Relaxed structures: Hf4Zr2C5

In Hf4Zr2C5, one Hf atom in 12 (site 1 of 2) was replaced by Sc, V or Nb. All runs used one cell of 33 atoms, in which the atoms and the lattice relaxed.

Hf4Zr2C5 (R-3m), relaxed in r2SCAN:
{"group": "R-3m", "cell": {"a": 3.637, "c": 42.332}, "sites": [["C", "3b", 0, 0, 0.5], ["C", "6c", 0, 0, 0.2326], ["C", "6c", 0, 0, 0.3631], ["Hf", "6c", 0, 0, 0.3076], ["Hf", "6c", 0, 0, 0.4158], ["Zr", "6c", 0, 0, 0.1387]]}

Hf4Zr2C5 (R-3m), relaxed in PBEsol:
{"group": "R-3m", "cell": {"a": 3.615, "c": 41.883}, "sites": [["C", "3a", 0, 0, 0], ["C", "6c", 0, 0, 0.1372], ["C", "6c", 0, 0, 0.2684], ["Hf", "6c", 0, 0, 0.084], ["Hf", "6c", 0, 0, 0.1927], ["Zr", "6c", 0, 0, 0.3614]]}

Hf4Zr2C5 (started in R-3m), relaxed in HSE06:
{"group": "C2/m", "cell": {"a": 6.283, "b": 3.629, "c": 14.269, "beta": 98.44}, "sites": [["C", "2d", 0, 0.5, 0.5], ["C", "4i", 0.1366, 0.5, 0.9098], ["C", "4i", 0.232, 0, 0.696], ["Hf", "4i", 0.0839, 0.5, 0.7517], ["Hf", "4i", 0.1924, 0.5, 0.0771], ["Zr", "4i", 0.1389, 0, 0.4166]]}

Sc substituting for Hf (site 1 of 2) in Hf4Zr2C5 (R-3m), 1 in 12, relaxed in r2SCAN:
33
Lattice="-0.0005 6.2436 0.0001 -5.4078 3.1222 0.0002 -1.803 1.041 14.3621" pbc="T T T"
Hf -1.803 1.041 1.14
Hf -5.408 7.284 1.14
Sc -3.606 4.163 1.153
C -5.409 5.204 1.325
C -1.801 5.204 1.325
C -3.606 8.323 1.325
Hf -3.605 2.085 3.549
Hf -5.405 5.201 3.549
Hf -1.806 5.201 3.549
C -1.803 1.041 4.362
C -3.605 4.163 4.392
C -5.408 7.285 4.363
Zr -5.403 3.126 5.971
Zr -1.807 3.124 5.971
Zr -3.607 6.238 5.971
C -3.605 2.082 7.162
C -5.407 5.203 7.169
C -1.804 5.203 7.162
Zr -3.597 4.158 8.379
Zr -5.408 7.294 8.375
Zr -1.812 7.28 8.375
C -1.815 3.129 9.957
C -3.595 6.249 9.957
C -5.407 9.354 9.957
Hf -5.409 5.204 10.767
Hf -1.802 5.204 10.815
Hf -3.606 8.324 10.815
C -5.408 5.204 12.93
C -3.606 2.082 13.04
C -1.803 5.203 13.04
Hf -5.408 3.141 13.332
Hf -1.787 3.113 13.332
Hf -3.622 6.235 13.332

Sc substituting for Hf (site 1 of 2) in Hf4Zr2C5 (R-3m), 1 in 12, relaxed in PBEsol:
33
Lattice="-0.0005 6.2162 0 -5.3841 3.1085 0.0001 -1.7949 1.0363 14.1635" pbc="T T T"
Hf -1.795 1.036 1.139
Sc -3.59 4.144 1.145
Hf -5.384 7.253 1.14
C -3.589 2.076 1.273
C -5.381 5.179 1.273
C -1.798 5.178 1.273
Hf -3.589 2.079 3.504
Hf -5.379 5.177 3.504
Hf -1.801 5.177 3.504
C -1.795 1.036 4.332
C -5.384 7.253 4.332
C -3.59 4.144 4.366
Zr -5.38 3.112 5.883
Zr -1.798 3.11 5.883
Zr -3.591 6.211 5.883
C -3.59 2.073 7.064
C -5.384 5.18 7.072
C -1.796 5.18 7.064
Zr -3.581 4.14 8.268
Zr -1.803 7.248 8.264
Zr -5.385 7.262 8.264
C -1.807 3.115 9.791
C -3.579 6.222 9.79
C -5.384 9.313 9.79
Hf -5.386 5.181 10.617
Hf -1.794 5.181 10.664
Hf -3.59 8.287 10.664
C -5.384 5.181 12.778
C -3.59 2.072 12.891
C -1.795 5.18 12.891
Hf -5.384 3.125 13.132
Hf -1.78 3.1 13.132
Hf -3.604 6.208 13.132

Sc substituting for Hf (site 1 of 2) in Hf4Zr2C5 (R-3m), 1 in 12, relaxed in HSE06:
33
Lattice="-0.0001 6.219 0.0002 -5.386 3.1096 0.0005 -1.7963 1.0371 14.4086" pbc="T T T"
Hf -1.795 1.037 1.136
Sc -3.591 4.146 1.147
Hf -5.386 7.255 1.137
C -3.591 2.076 1.361
C -5.383 5.181 1.361
C -1.798 5.181 1.361
Hf -3.591 2.078 3.574
Hf -5.382 5.18 3.575
Hf -1.8 5.18 3.574
C -1.796 1.037 4.411
C -3.591 4.146 4.443
C -5.387 7.256 4.411
Zr -5.382 3.114 6
Zr -1.8 3.112 6
Zr -3.592 6.213 6
C -3.591 2.074 7.185
C -5.385 5.182 7.192
C -1.797 5.182 7.185
Zr -3.583 4.141 8.397
Zr -5.386 7.265 8.393
Zr -1.804 7.251 8.393
C -1.808 3.117 9.953
C -3.581 6.224 9.953
C -5.385 9.317 9.953
Hf -5.388 5.184 10.789
Hf -1.795 5.184 10.836
Hf -3.591 8.291 10.836
C -5.387 5.183 12.948
C -3.592 2.074 13.055
C -1.796 5.183 13.055
Hf -5.387 3.13 13.379
Hf -1.78 3.1 13.379
Hf -3.609 6.21 13.379

V substituting for Hf (site 1 of 2) in Hf4Zr2C5 (R-3m), 1 in 12, relaxed in r2SCAN:
33
Lattice="-0.0002 6.199 0 -5.3687 3.0996 0 -1.7895 1.0332 14.2978" pbc="T T T"
V -3.579 4.133 0.943
Hf -1.79 1.034 1.186
Hf -5.369 7.232 1.185
C -3.58 2.213 1.254
C -5.242 5.093 1.254
C -1.917 5.093 1.254
Hf -3.579 2.154 3.493
Hf -5.294 5.123 3.492
Hf -1.865 5.122 3.493
C -1.789 1.033 4.271
C -5.369 7.232 4.271
C -3.58 4.133 4.502
Zr -5.362 3.104 5.927
Zr -1.795 3.103 5.927
Zr -3.58 6.191 5.927
C -5.372 5.168 7.147
C -1.787 5.168 7.142
C -3.579 8.262 7.142
Zr -3.576 4.131 8.361
Zr -5.369 7.236 8.35
Zr -1.792 7.23 8.35
C -1.793 3.102 9.938
C -3.577 6.198 9.937
C -5.367 9.297 9.937
Hf -5.371 5.167 10.797
Hf -1.787 5.167 10.787
Hf -3.579 8.263 10.787
C -3.579 2.066 12.993
C -5.369 5.166 13.017
C -1.79 5.166 12.993
Hf -5.369 3.112 13.286
Hf -1.779 3.094 13.286
Hf -3.59 6.193 13.286

V substituting for Hf (site 1 of 2) in Hf4Zr2C5 (R-3m), 1 in 12, relaxed in PBEsol:
33
Lattice="0.0002 6.1648 0.0001 -5.3387 3.0823 0.0002 -1.7799 1.0276 14.1305" pbc="T T T"
V -3.559 4.11 0.936
Hf -1.779 1.027 1.163
C -3.559 2.205 1.228
C -5.208 5.062 1.228
C -1.91 5.062 1.228
Hf -5.339 7.192 1.164
Hf -3.559 2.144 3.457
Hf -5.262 5.093 3.457
Hf -1.857 5.093 3.457
C -1.78 1.027 4.262
C -5.338 7.192 4.263
C -3.559 4.11 4.48
Zr -5.339 3.082 5.855
Zr -1.779 3.082 5.855
Zr -3.559 6.165 5.855
C -5.341 5.138 7.065
C -1.777 5.139 7.062
C -3.559 8.217 7.062
Zr -3.557 4.109 8.266
Zr -5.338 7.195 8.26
Zr -1.781 7.191 8.26
C -5.338 3.083 9.788
C -1.781 3.083 9.789
C -3.559 6.164 9.788
Hf -5.34 5.138 10.67
Hf -1.778 5.138 10.657
Hf -3.559 8.218 10.657
C -3.56 2.055 12.863
C -5.339 5.138 12.906
C -1.78 5.138 12.863
Hf -5.339 3.092 13.105
Hf -1.772 3.078 13.105
Hf -3.568 6.16 13.105

V substituting for Hf (site 1 of 2) in Hf4Zr2C5 (R-3m), 1 in 12, relaxed in HSE06:
33
Lattice="-0.0017 6.1776 -0.0002 -5.3524 3.0902 -0.0005 -1.7832 1.0295 14.3145" pbc="T T T"
V -3.569 4.12 0.909
Hf -1.785 1.031 1.191
Hf -5.355 7.208 1.191
C -3.569 2.216 1.272
C -5.217 5.071 1.273
C -1.92 5.072 1.272
Hf -3.568 2.139 3.51
Hf -5.285 5.11 3.51
Hf -1.853 5.108 3.51
C -1.784 1.029 4.326
C -5.353 7.209 4.325
C -3.57 4.12 4.5
Zr -1.781 3.087 5.939
Zr -3.569 6.182 5.938
Zr -5.357 9.266 5.938
C -3.568 2.06 7.149
C -1.785 5.148 7.149
C -5.352 5.149 7.155
Zr -3.565 4.117 8.354
Zr -5.353 7.213 8.353
Zr -1.789 7.205 8.354
C -1.788 3.091 9.919
C -3.564 6.181 9.918
C -5.353 9.262 9.917
Hf -3.568 2.059 10.792
Hf -5.352 5.149 10.8
Hf -1.784 5.149 10.792
C -3.567 2.06 12.99
C -5.352 5.149 12.996
C -1.784 5.147 12.99
Hf -5.351 3.105 13.316
Hf -1.769 3.08 13.316
Hf -3.581 6.17 13.316

Nb substituting for Hf (site 1 of 2) in Hf4Zr2C5 (R-3m), 1 in 12, relaxed in r2SCAN:
33
Lattice="0.0004 6.2837 0 -5.4412 3.1415 0 -1.8138 1.0472 14.085" pbc="T T T"
Nb -3.627 4.189 1.038
Hf -1.814 1.047 1.122
Hf -5.441 7.331 1.122
C -3.627 2.142 1.238
C -5.4 5.213 1.237
C -1.855 5.212 1.238
Hf -3.627 2.131 3.47
Hf -5.409 5.218 3.47
Hf -1.845 5.218 3.47
C -1.813 1.047 4.216
C -5.441 7.33 4.216
C -3.628 4.189 4.318
Zr -5.44 3.143 5.847
Zr -1.814 3.142 5.848
Zr -3.628 6.282 5.847
C -5.443 5.237 7.044
C -1.811 5.237 7.04
C -3.627 8.376 7.04
Zr -3.627 4.189 8.229
Zr -5.441 7.332 8.229
Zr -1.814 7.33 8.229
C -1.815 3.143 9.836
C -3.626 6.285 9.836
C -5.441 9.423 9.836
Hf -3.628 2.095 10.608
Hf -5.441 5.236 10.619
Hf -1.814 5.236 10.608
C -3.628 2.094 12.823
C -5.441 5.236 12.829
C -1.814 5.236 12.823
Hf -5.442 3.148 13.026
Hf -1.808 3.139 13.026
Hf -3.633 6.281 13.026

Nb substituting for Hf (site 1 of 2) in Hf4Zr2C5 (R-3m), 1 in 12, relaxed in PBEsol:
33
Lattice="-0.0003 6.2426 0 -5.4067 3.1216 -0.0001 -1.8021 1.0404 13.9458" pbc="T T T"
Nb -3.605 4.162 1.03
Hf -1.802 1.04 1.113
Hf -5.407 7.283 1.113
C -3.605 2.132 1.216
C -5.362 5.177 1.216
C -1.847 5.177 1.216
Hf -3.604 2.119 3.444
Hf -5.373 5.183 3.443
Hf -1.835 5.183 3.444
C -1.802 1.041 4.222
C -5.407 7.283 4.222
C -3.605 4.162 4.32
Zr -1.8 3.12 5.788
Zr -3.605 6.245 5.787
Zr -5.409 9.363 5.787
C -5.408 5.203 6.976
C -1.801 5.203 6.973
C -3.604 8.322 6.973
Zr -1.802 1.04 8.154
Zr -3.605 4.162 8.152
Zr -5.407 7.283 8.153
C -1.802 3.121 9.696
C -3.604 6.244 9.695
C -5.407 9.363 9.695
Hf -3.604 2.082 10.495
Hf -5.406 5.202 10.508
Hf -1.803 5.202 10.495
C -3.605 2.081 12.707
C -5.407 5.203 12.725
C -1.803 5.202 12.707
Hf -5.407 3.125 12.879
Hf -1.799 3.119 12.879
Hf -3.608 6.241 12.879

Nb substituting for Hf (site 1 of 2) in Hf4Zr2C5 (R-3m), 1 in 12, relaxed in HSE06:
33
Lattice="0.0009 6.2668 0.0001 -5.4258 3.1326 0.0001 -1.8088 1.0443 14.0855" pbc="T T T"
Nb -3.617 4.177 1.026
Hf -1.808 1.044 1.123
Hf -5.425 7.31 1.123
C -3.617 2.143 1.244
C -5.378 5.194 1.243
C -1.855 5.195 1.244
Hf -3.617 2.13 3.477
Hf -5.389 5.201 3.476
Hf -1.844 5.201 3.477
C -1.808 1.044 4.241
C -5.425 7.309 4.241
C -3.617 4.178 4.348
Zr -5.427 3.133 5.855
Zr -1.807 3.132 5.856
Zr -3.617 6.267 5.855
C -5.428 5.223 7.046
C -1.806 5.223 7.04
C -3.616 8.353 7.04
Zr -3.616 4.177 8.221
Zr -5.425 7.312 8.223
Zr -1.809 7.31 8.223
C -1.81 3.134 9.81
C -3.615 6.268 9.809
C -5.426 9.397 9.809
Hf -3.618 2.089 10.602
Hf -5.425 5.221 10.615
Hf -1.809 5.222 10.602
C -3.618 2.089 12.815
C -5.426 5.222 12.827
C -1.809 5.222 12.815
Hf -5.427 3.14 13.03
Hf -1.803 3.13 13.029
Hf -3.623 6.264 13.03
